Computed properties of AgPd6AuSn4 (C2/m)

The starting structure is that of Pd3AuSn2 (P-3m1), with 1/2 of the Au replaced by Ag in one ordered arrangement.

VASP relaxed the cell in PBEsol, with PBE PAW potentials (Pd, Ag, Sn_d, Au), a 450 eV cutoff, Gaussian smearing of 0.1 eV. A copy was also relaxed with the machine-learned potential PET-OMAD-S.

Computing times, on virtual CPUs of a shared server
Method | k-points | One run
PBEsol (VASP) | 7×7×7 | 3 min on 8 CPUs
PET-OMAD-S | n/a | under 1 s on 1 CPU
One run is the wall time to compute the 12-atom cell from scratch, at fixed geometry with those k-points, plus any analysis of its bands, orbitals and charges, which differs between methods.

The density of states is a broadened average over interpolated bands, and can be 20% or more from the value at the Fermi level itself.

Method | Formation energy (eV/atom) | Volume per atom (Å³) | Bulk modulus (GPa) | Density of states within 0.4 eV of E_F (states/eV per atom)
PBEsol | −0.449 | 16.91 | n/a | 0.34
PET-OMAD-S | −0.449 | 16.86 | 137 | n/a

It has no band gap in PBEsol.

At 0 K, PET-OMAD-S finds no imaginary vibration in a supercell of 24 atoms.

Monoclinic, C2/m (No. 12), with a = 13.786 Å, b = 4.550 Å, c = 7.876 Å, β = 124.7°
Pd 4i (0.1105, 0, 0.777), 4i (0.6111, 0, 0.278), 4i (0.2510, 0, 0.252)
Ag 2d (0, 1/2, 1/2)
Sn 4i (0.1421, 0, 0.475), 4i (0.3578, 0, 0.025)
Au 2a (0, 0, 0)